Relaxed structures: InGaP2

Biaxial strain was applied to InGaP2 in the (0001) plane. Positive strain is tensile. Indices refer to the conventional cell of the ordered crystal (R3m). On the cubic axes of the simpler crystal in which Ga and In aren't told apart, (0001) is of the type {111}. The atoms and the rest of the lattice relaxed, so that the only stress is the imposed one.

InGaP2 (R3m), relaxed in PBE (VASP):
{"group": "R3m", "cell": {"a": 4.052, "c": 39.866}, "sites": [["Ga", "3a", 0, 0, 0.4974], ["Ga", "3a", 0, 0, 0.7523], ["In", "3a", 0, 0, 0.0022], ["In", "3a", 0, 0, 0.2473], ["P", "3a", 0, 0, 0.1827], ["P", "3a", 0, 0, 0.4375], ["P", "3a", 0, 0, 0.6926], ["P", "3a", 0, 0, 0.938]]}

InGaP2 (R3m), -2% biaxial strain in the (0001) plane, relaxed in PBE (VASP):
{"group": "R3m", "cell": {"a": 3.971, "c": 40.262}, "sites": [["Ga", "3a", 0, 0, 0.2479], ["Ga", "3a", 0, 0, 0.5029], ["In", "3a", 0, 0, 0.7533], ["In", "3a", 0, 0, 0.9982], ["P", "3a", 0, 0, 0.0616], ["P", "3a", 0, 0, 0.3068], ["P", "3a", 0, 0, 0.5622], ["P", "3a", 0, 0, 0.8171]]}

InGaP2 (R3m), -1% biaxial strain in the (0001) plane, relaxed in PBE (VASP):
{"group": "R3m", "cell": {"a": 4.012, "c": 40.047}, "sites": [["Ga", "3a", 0, 0, 0.4973], ["Ga", "3a", 0, 0, 0.7522], ["In", "3a", 0, 0, 0.002], ["In", "3a", 0, 0, 0.247], ["P", "3a", 0, 0, 0.1828], ["P", "3a", 0, 0, 0.4376], ["P", "3a", 0, 0, 0.6929], ["P", "3a", 0, 0, 0.9382]]}

InGaP2 (R3m), +1% biaxial strain in the (0001) plane, relaxed in PBE (VASP):
{"group": "R3m", "cell": {"a": 4.093, "c": 39.679}, "sites": [["Ga", "3a", 0, 0, 0.2477], ["Ga", "3a", 0, 0, 0.5024], ["In", "3a", 0, 0, 0.7524], ["In", "3a", 0, 0, 0.9976], ["P", "3a", 0, 0, 0.0622], ["P", "3a", 0, 0, 0.3077], ["P", "3a", 0, 0, 0.5627], ["P", "3a", 0, 0, 0.8174]]}

InGaP2 (R3m), +2% biaxial strain in the (0001) plane, relaxed in PBE (VASP):
{"group": "R3m", "cell": {"a": 4.134, "c": 39.506}, "sites": [["Ga", "3a", 0, 0, 0.2476], ["Ga", "3a", 0, 0, 0.5023], ["In", "3a", 0, 0, 0.7521], ["In", "3a", 0, 0, 0.9974], ["P", "3a", 0, 0, 0.0624], ["P", "3a", 0, 0, 0.3079], ["P", "3a", 0, 0, 0.5628], ["P", "3a", 0, 0, 0.8174]]}

InGaP2 (R3m), +2% biaxial strain in the (0001) plane, other dimensions held, relaxed in PBE (VASP):
{"group": "R3m", "cell": {"a": 4.134, "c": 39.866}, "sites": [["Ga", "3a", 0, 0, 0.2478], ["Ga", "3a", 0, 0, 0.5024], ["In", "3a", 0, 0, 0.7522], ["In", "3a", 0, 0, 0.9975], ["P", "3a", 0, 0, 0.0623], ["P", "3a", 0, 0, 0.3078], ["P", "3a", 0, 0, 0.5627], ["P", "3a", 0, 0, 0.8173]]}
